Crystal record: VCo3Si8 (Cmmm)

VCo3Si8 was derived from RuCo3Si8 (Cmmm; itself made from CoSi2 by substitution) by replacing Ru by V.

We optimised the atoms and lattice with plane-wave PBEsol in VASP, keeping the symmetry. We then ran MS2 (VASP) on the result. For comparison we relaxed it with the machine-learned potential PET-OMat-S.

Computing times, on virtual CPUs of a shared server
Method | k-points | One run
PBEsol (VASP) | 5×5×8 | 2.4 min on 2 CPUs
MS2 (VASP) | 5×5×8 | 8.2 min on 4 CPUs
PET-OMat-S | n/a | under 1 s on 1 CPU
One run is the wall time to compute the 12-atom cell from scratch, at fixed geometry with those k-points, plus any analysis of its bands, orbitals and charges, which differs between methods.

A machine-learned potential finds that this structure, once disturbed, distorts and gains at least 57 meV per atom. The density of states is a broadened average over interpolated bands, and can be 20% or more from the value at the Fermi level itself. The properties listed below are for a state with no moment on Co.

Method | Formation energy (eV/atom) | Volume per atom (Å³) | Bulk modulus (GPa) | Density of states within 0.4 eV of E_F (states/eV per atom)
PBEsol | −0.385 | 13.20 | n/a | 0.50
PET-OMat-S | −0.274 | 13.61 | 150 | n/a
MS2 | n/a | n/a | n/a | 0.44

It has no band gap in PBEsol, and the states at the Fermi level are mainly Co d and V d.

At 0 K, PET-OMat-S finds it unstable, with imaginary vibration at the zone centre (down to 129i cm⁻¹).

The crystal is orthorhombic (Cmmm). Its primitive cell in POSCAR format:
VCo3Si8
1.0
3.6972 -5.8886 0
3.6972 5.8886 0
0 0 3.6375
Si Co V
8 3 1
Direct
0.1254 0.3888 0.5
0.3888 0.1254 0.5
0.1399 0.8601 0
0.3725 0.6275 0
0.6275 0.3725 0
0.8601 0.1399 0
0.6112 0.8746 0.5
0.8746 0.6112 0.5
0.5 0 0
0.5 0.5 0.5
0 0.5 0
0 0 0.5